TiNb2Al9 (C2/m)

The starting structure is that of NbAl3 (I4/mmm), with 1/3 of the Nb replaced by Ti in one ordered arrangement.

VASP relaxed the cell in PBEsol, with PBE PAW potentials (Al, Ti_sv, Nb_sv), a 450 eV cutoff, Gaussian smearing of 0.1 eV. A copy was also relaxed with the machine-learned potential PET-OMAD-S.

Computing times, on virtual CPUs of a shared server
Method | k-points | One run
PBEsol (VASP) | 9×9×3 | 4.5 min on 2 CPUs
r2SCAN+rVV10 (VASP) | 9×9×3 | 9 min on 4 CPUs
PET-OMAD-S | n/a | under 1 s on 1 CPU
One run is the wall time to compute the 12-atom cell from scratch, at fixed geometry with those k-points, plus any analysis of its bands, orbitals and charges, which differs between methods.

The density of states is a broadened average over interpolated bands, and can be 20% or more from the value at the Fermi level itself. The k-mesh alone can make changes of about 3% in the density of states, so its trend here is hardly resolved.

Formation energy (eV/atom): PBEsol gives −0.424, PET-OMAD-S gives −0.415
Volume per atom (Å³): PBEsol gives 15.63, PET-OMAD-S gives 15.64
Bulk modulus (GPa): PET-OMAD-S gives 110
Density of states within 0.4 eV of E_F (states/eV per atom): PBEsol gives 0.27

It has no band gap in PBEsol, and the states at the Fermi level are mainly Nb d and Ti d.

At 0 K, PET-OMAD-S finds no imaginary vibration in a supercell of 48 atoms.

Monoclinic, C2/m (No. 12), with a = 9.387 Å, b = 3.817 Å, c = 11.466 Å, β = 114.1°
Al 4i (0.503, 0, 0.3358), 4i (0.251, 0, 0.0837), 4i (0.248, 0, 0.7493), 4i (0.251, 0, 0.4170), 2b (0, 1/2, 0)
Ti 2c (0, 0, 1/2)
Nb 4i (0.001, 0, 0.1665)